Relaxed structures: FeB

Biaxial strain was applied to FeB in the (001) plane. Positive strain is tensile. The atoms and the rest of the lattice relaxed, so that the only stress is the imposed one.

FeB (Cmcm), spin-polarized, relaxed in AM05 (Quantum ESPRESSO):
{"group": "Cmcm", "cell": {"a": 2.813, "b": 7.357, "c": 2.958}, "sites": [["B", "4c", 0, 0.4282, 0.75], ["Fe", "4c", 0, 0.1407, 0.75]]}

FeB (Cmcm), spin-polarized, relaxed in mBEEF (VASP):
{"group": "Cmcm", "cell": {"a": 2.893, "b": 7.57, "c": 2.908}, "sites": [["B", "4c", 0, 0.4345, 0.75], ["Fe", "4c", 0, 0.1461, 0.75]]}

FeB (Cmcm), -1.2% biaxial strain in the (001) plane, spin-polarized, relaxed in r2SCAN (our DFT code):
{"group": "Cmcm", "cell": {"a": 2.871, "b": 7.503, "c": 2.943}, "sites": [["B", "4c", 0, 0.4332, 0.75], ["Fe", "4c", 0, 0.1458, 0.75]]}

FeB (Cmcm), -1.2% biaxial strain in the (001) plane, spin-polarized, relaxed in PBEsol (our DFT code):
{"group": "Cmcm", "cell": {"a": 2.798, "b": 7.296, "c": 2.998}, "sites": [["B", "4c", 0, 0.428, 0.75], ["Fe", "4c", 0, 0.1408, 0.75]]}

FeB (Cmcm), -1.2% biaxial strain in the (001) plane, spin-polarized, relaxed in r2SCAN+rVV10 (our DFT code):
{"group": "Cmcm", "cell": {"a": 2.864, "b": 7.488, "c": 2.939}, "sites": [["B", "4c", 0, 0.4329, 0.75], ["Fe", "4c", 0, 0.1459, 0.75]]}

FeB (Cmcm), -1.2% biaxial strain in the (001) plane, spin-polarized, relaxed in mBEEF (VASP):
{"group": "Cmcm", "cell": {"a": 2.859, "b": 7.48, "c": 2.929}, "sites": [["B", "4c", 0, 0.434, 0.75], ["Fe", "4c", 0, 0.1461, 0.75]]}

FeB (Cmcm), -1.2% biaxial strain in the (001) plane, spin-polarized, relaxed in HSE06 (our DFT code) (doubtful):
{"group": "Cmcm", "cell": {"a": 2.964, "b": 7.652, "c": 2.951}, "sites": [["B", "4c", 0, 0.439, 0.25], ["Fe", "4c", 0, 0.1494, 0.25]]}

FeB (Cmcm), +1.2% biaxial strain in the (001) plane, spin-polarized, relaxed in r2SCAN (our DFT code):
{"group": "Cmcm", "cell": {"a": 2.941, "b": 7.685, "c": 2.902}, "sites": [["B", "4c", 0, 0.4339, 0.25], ["Fe", "4c", 0, 0.1455, 0.25]]}

FeB (Cmcm), +1.2% biaxial strain in the (001) plane, spin-polarized, relaxed in PBEsol (our DFT code):
{"group": "Cmcm", "cell": {"a": 2.866, "b": 7.474, "c": 2.917}, "sites": [["B", "4c", 0, 0.4287, 0.75], ["Fe", "4c", 0, 0.1412, 0.75]]}

FeB (Cmcm), +1.2% biaxial strain in the (001) plane, spin-polarized, relaxed in r2SCAN+rVV10 (our DFT code):
{"group": "Cmcm", "cell": {"a": 2.933, "b": 7.67, "c": 2.897}, "sites": [["B", "4c", 0, 0.4335, 0.25], ["Fe", "4c", 0, 0.1456, 0.25]]}

FeB (Cmcm), +1.2% biaxial strain in the (001) plane, spin-polarized, relaxed in mBEEF (VASP):
{"group": "Cmcm", "cell": {"a": 2.928, "b": 7.662, "c": 2.891}, "sites": [["B", "4c", 0, 0.4349, 0.25], ["Fe", "4c", 0, 0.1461, 0.25]]}

FeB (Cmcm), +1.2% biaxial strain in the (001) plane, spin-polarized, relaxed in HSE06 (our DFT code) (doubtful):
{"group": "Cmcm", "cell": {"a": 3.037, "b": 7.838, "c": 2.959}, "sites": [["B", "4c", 0, 0.4455, 0.25], ["Fe", "4c", 0, 0.1537, 0.25]]}

FeB (Cmcm), +2.4% biaxial strain in the (001) plane, spin-polarized, relaxed in r2SCAN (our DFT code):
{"group": "Cmcm", "cell": {"a": 2.976, "b": 7.776, "c": 2.882}, "sites": [["B", "4c", 0, 0.4341, 0.25], ["Fe", "4c", 0, 0.1454, 0.25]]}

FeB (Cmcm), +2.4% biaxial strain in the (001) plane, spin-polarized, relaxed in PBEsol (our DFT code):
{"group": "Cmcm", "cell": {"a": 2.9, "b": 7.562, "c": 2.886}, "sites": [["B", "4c", 0, 0.4292, 0.25], ["Fe", "4c", 0, 0.1418, 0.25]]}

FeB (Cmcm), +2.4% biaxial strain in the (001) plane, spin-polarized, relaxed in AM05 (Quantum ESPRESSO):
{"group": "Cmcm", "cell": {"a": 2.881, "b": 7.534, "c": 2.884}, "sites": [["B", "4c", 0, 0.429, 0.75], ["Fe", "4c", 0, 0.1416, 0.75]]}

FeB (Cmcm), +2.4% biaxial strain in the (001) plane, spin-polarized, relaxed in r2SCAN+rVV10 (our DFT code):
{"group": "Cmcm", "cell": {"a": 2.968, "b": 7.761, "c": 2.877}, "sites": [["B", "4c", 0, 0.4338, 0.25], ["Fe", "4c", 0, 0.1455, 0.25]]}

FeB (Cmcm), +2.4% biaxial strain in the (001) plane, spin-polarized, relaxed in mBEEF (VASP):
{"group": "Cmcm", "cell": {"a": 2.963, "b": 7.752, "c": 2.875}, "sites": [["B", "4c", 0, 0.4353, 0.25], ["Fe", "4c", 0, 0.1459, 0.25]]}

FeB (Cmcm), +2.4% biaxial strain in the (001) plane, spin-polarized, relaxed in HSE06 (our DFT code) (doubtful):
{"group": "Cmcm", "cell": {"a": 3.073, "b": 7.931, "c": 2.947}, "sites": [["B", "4c", 0, 0.4462, 0.25], ["Fe", "4c", 0, 0.1538, 0.25]]}

FeB (Cmcm), +2.4% biaxial strain in the (001) plane, other dimensions held, spin-polarized, relaxed in r2SCAN (our DFT code):
{"group": "Cmcm", "cell": {"a": 2.976, "b": 7.776, "c": 2.922}, "sites": [["B", "4c", 0, 0.4348, 0.25], ["Fe", "4c", 0, 0.1453, 0.25]]}

FeB (Cmcm), +2.4% biaxial strain in the (001) plane, other dimensions held, spin-polarized, relaxed in PBEsol (our DFT code):
{"group": "Cmcm", "cell": {"a": 2.9, "b": 7.562, "c": 2.954}, "sites": [["B", "4c", 0, 0.4299, 0.75], ["Fe", "4c", 0, 0.1418, 0.75]]}

FeB (Cmcm), +2.4% biaxial strain in the (001) plane, other dimensions held, spin-polarized, relaxed in r2SCAN+rVV10 (our DFT code):
{"group": "Cmcm", "cell": {"a": 2.968, "b": 7.761, "c": 2.917}, "sites": [["B", "4c", 0, 0.4344, 0.25], ["Fe", "4c", 0, 0.1454, 0.25]]}

FeB (Cmcm), +2.4% biaxial strain in the (001) plane, other dimensions held, spin-polarized, relaxed in mBEEF (VASP):
{"group": "Cmcm", "cell": {"a": 2.963, "b": 7.752, "c": 2.908}, "sites": [["B", "4c", 0, 0.4359, 0.25], ["Fe", "4c", 0, 0.1459, 0.25]]}

FeB (Cmcm), +2.4% biaxial strain in the (001) plane, other dimensions held, spin-polarized, relaxed in HSE06 (our DFT code) (doubtful):
{"group": "Cmcm", "cell": {"a": 3.073, "b": 7.931, "c": 2.939}, "sites": [["B", "4c", 0, 0.446, 0.25], ["Fe", "4c", 0, 0.1537, 0.25]]}
